Relaxed structures: Na4GaCl5

Biaxial strain was applied to Na4GaCl5 in the (001) plane. Positive strain is tensile. Indices refer to the conventional cell of the ordered crystal (C2/m). On the cubic axes of the simpler crystal in which Na and Ga aren't told apart, (001) is of the type {311}. The atoms and the rest of the lattice relaxed, so that the only stress is the imposed one.

Na4GaCl5 (C2/m), relaxed in PBEsol (VASP):
{"group": "C2/m", "cell": {"a": 13.341, "b": 3.992, "c": 9.866, "beta": 119.68}, "sites": [["Cl", "2c", 0, 0, 0.5], ["Cl", "4i", 0.1073, 0.5, 0.8931], ["Cl", "4i", 0.2034, 0, 0.3099], ["Ga", "2a", 0, 0, 0], ["Na", "4i", 0.0961, 0.5, 0.398], ["Na", "4i", 0.2033, 0, 0.7958]]}

Na4GaCl5 (C2/m), -2% biaxial strain in the (001) plane, relaxed in HSE06 (VASP):
{"group": "C2/m", "cell": {"a": 13.253, "b": 3.96, "c": 10.137, "beta": 119.39}, "sites": [["Cl", "2c", 0, 0, 0.5], ["Cl", "4i", 0.1078, 0.5, 0.8894], ["Cl", "4i", 0.2033, 0, 0.311], ["Ga", "2a", 0, 0, 0], ["Na", "4i", 0.0965, 0.5, 0.3999], ["Na", "4i", 0.2031, 0, 0.794]]}

Na4GaCl5 (C2/m), -2% biaxial strain in the (001) plane, relaxed in PBEsol (VASP):
{"group": "C2/m", "cell": {"a": 13.075, "b": 3.912, "c": 10.016, "beta": 119.59}, "sites": [["Cl", "2c", 0, 0, 0.5], ["Cl", "4i", 0.1073, 0.5, 0.8917], ["Cl", "4i", 0.2027, 0, 0.31], ["Ga", "2a", 0, 0, 0], ["Na", "4i", 0.0961, 0.5, 0.3986], ["Na", "4i", 0.2042, 0, 0.7955]]}

Na4GaCl5 (C2/m), -2% biaxial strain in the (001) plane, relaxed in r2SCAN (VASP):
{"group": "C2/m", "cell": {"a": 13.125, "b": 3.908, "c": 10.053, "beta": 119.69}, "sites": [["Cl", "2c", 0, 0, 0.5], ["Cl", "4i", 0.1087, 0.5, 0.8893], ["Cl", "4i", 0.2035, 0, 0.3122], ["Ga", "2a", 0, 0, 0], ["Na", "4i", 0.0956, 0.5, 0.3986], ["Na", "4i", 0.2046, 0, 0.7948]]}

Na4GaCl5 (C2/m), -1% biaxial strain in the (001) plane, relaxed in HSE06 (VASP):
{"group": "C2/m", "cell": {"a": 13.388, "b": 4.0, "c": 10.07, "beta": 119.51}, "sites": [["Cl", "2c", 0, 0, 0.5], ["Cl", "4i", 0.1079, 0.5, 0.8902], ["Cl", "4i", 0.2037, 0, 0.311], ["Ga", "2a", 0, 0, 0], ["Na", "4i", 0.0965, 0.5, 0.3996], ["Na", "4i", 0.2029, 0, 0.7944]]}

Na4GaCl5 (C2/m), -1% biaxial strain in the (001) plane, relaxed in PBEsol (VASP):
{"group": "C2/m", "cell": {"a": 13.208, "b": 3.952, "c": 9.938, "beta": 119.62}, "sites": [["Cl", "2c", 0, 0, 0.5], ["Cl", "4i", 0.1073, 0.5, 0.8924], ["Cl", "4i", 0.203, 0, 0.3099], ["Ga", "2a", 0, 0, 0], ["Na", "4i", 0.0961, 0.5, 0.3983], ["Na", "4i", 0.2037, 0, 0.7956]]}

Na4GaCl5 (C2/m), -1% biaxial strain in the (001) plane, relaxed in r2SCAN (VASP):
{"group": "C2/m", "cell": {"a": 13.259, "b": 3.948, "c": 9.982, "beta": 119.74}, "sites": [["Cl", "2c", 0, 0, 0.5], ["Cl", "4i", 0.1089, 0.5, 0.8898], ["Cl", "4i", 0.2035, 0, 0.3122], ["Ga", "2a", 0, 0, 0], ["Na", "4i", 0.0957, 0.5, 0.3989], ["Na", "4i", 0.2049, 0, 0.7947]]}

Na4GaCl5 (C2/m), +1% biaxial strain in the (001) plane, relaxed in HSE06 (VASP):
{"group": "C2/m", "cell": {"a": 13.659, "b": 4.081, "c": 9.957, "beta": 119.89}, "sites": [["Cl", "2c", 0, 0, 0.5], ["Cl", "4i", 0.1079, 0.5, 0.8914], ["Cl", "4i", 0.2044, 0, 0.3108], ["Ga", "2a", 0, 0, 0], ["Na", "4i", 0.0965, 0.5, 0.3994], ["Na", "4i", 0.2023, 0, 0.7952]]}

Na4GaCl5 (C2/m), +1% biaxial strain in the (001) plane, relaxed in PBEsol (VASP):
{"group": "C2/m", "cell": {"a": 13.475, "b": 4.032, "c": 9.798, "beta": 119.78}, "sites": [["Cl", "2c", 0, 0, 0.5], ["Cl", "4i", 0.1072, 0.5, 0.8937], ["Cl", "4i", 0.2037, 0, 0.3097], ["Ga", "2a", 0, 0, 0], ["Na", "4i", 0.0962, 0.5, 0.3978], ["Na", "4i", 0.2029, 0, 0.7959]]}

Na4GaCl5 (C2/m), +1% biaxial strain in the (001) plane, relaxed in r2SCAN (VASP):
{"group": "C2/m", "cell": {"a": 13.526, "b": 4.028, "c": 9.857, "beta": 119.9}, "sites": [["Cl", "2c", 0, 0, 0.5], ["Cl", "4i", 0.1089, 0.5, 0.891], ["Cl", "4i", 0.2043, 0, 0.3119], ["Ga", "2a", 0, 0, 0], ["Na", "4i", 0.0962, 0.5, 0.3994], ["Na", "4i", 0.2033, 0, 0.7943]]}

Na4GaCl5 (C2/m), +2% biaxial strain in the (001) plane, relaxed in HSE06 (VASP):
{"group": "C2/m", "cell": {"a": 13.794, "b": 4.122, "c": 9.912, "beta": 120.14}, "sites": [["Cl", "2c", 0, 0, 0.5], ["Cl", "4i", 0.1078, 0.5, 0.892], ["Cl", "4i", 0.2047, 0, 0.3106], ["Ga", "2a", 0, 0, 0], ["Na", "4i", 0.0964, 0.5, 0.3994], ["Na", "4i", 0.2024, 0, 0.7959]]}

Na4GaCl5 (C2/m), +2% biaxial strain in the (001) plane, relaxed in PBEsol (VASP):
{"group": "C2/m", "cell": {"a": 13.609, "b": 4.072, "c": 9.736, "beta": 119.91}, "sites": [["Cl", "2c", 0, 0, 0.5], ["Cl", "4i", 0.1071, 0.5, 0.8943], ["Cl", "4i", 0.2041, 0, 0.3095], ["Ga", "2a", 0, 0, 0], ["Na", "4i", 0.0963, 0.5, 0.3976], ["Na", "4i", 0.2024, 0, 0.7961]]}

Na4GaCl5 (C2/m), +2% biaxial strain in the (001) plane, relaxed in r2SCAN (VASP):
{"group": "C2/m", "cell": {"a": 13.66, "b": 4.068, "c": 9.8, "beta": 120.06}, "sites": [["Cl", "2c", 0, 0, 0.5], ["Cl", "4i", 0.1089, 0.5, 0.8916], ["Cl", "4i", 0.2047, 0, 0.3116], ["Ga", "2a", 0, 0, 0], ["Na", "4i", 0.0959, 0.5, 0.3991], ["Na", "4i", 0.2031, 0, 0.795]]}

Na4GaCl5 (C2/m), +2% biaxial strain in the (001) plane, other dimensions held, relaxed in HSE06 (VASP):
{"group": "C2/m", "cell": {"a": 13.794, "b": 4.122, "c": 10.06, "beta": 120.17}, "sites": [["Cl", "2c", 0, 0, 0.5], ["Cl", "4i", 0.1073, 0.5, 0.8914], ["Cl", "4i", 0.2045, 0, 0.3102], ["Ga", "2a", 0, 0, 0], ["Na", "4i", 0.0969, 0.5, 0.4002], ["Na", "4i", 0.2019, 0, 0.7956]]}

Na4GaCl5 (C2/m), +2% biaxial strain in the (001) plane, other dimensions held, relaxed in PBEsol (VASP):
{"group": "C2/m", "cell": {"a": 13.608, "b": 4.072, "c": 9.915, "beta": 120.18}, "sites": [["Cl", "2c", 0, 0, 0.5], ["Cl", "4i", 0.1067, 0.5, 0.8939], ["Cl", "4i", 0.2038, 0, 0.3091], ["Ga", "2a", 0, 0, 0], ["Na", "4i", 0.0966, 0.5, 0.3981], ["Na", "4i", 0.2024, 0, 0.7963]]}

Na4GaCl5 (C2/m), +2% biaxial strain in the (001) plane, other dimensions held, relaxed in r2SCAN (VASP):
{"group": "C2/m", "cell": {"a": 13.66, "b": 4.068, "c": 9.968, "beta": 120.29}, "sites": [["Cl", "2c", 0, 0, 0.5], ["Cl", "4i", 0.1085, 0.5, 0.8911], ["Cl", "4i", 0.2044, 0, 0.3114], ["Ga", "2a", 0, 0, 0], ["Na", "4i", 0.096, 0.5, 0.3994], ["Na", "4i", 0.2031, 0, 0.7949]]}
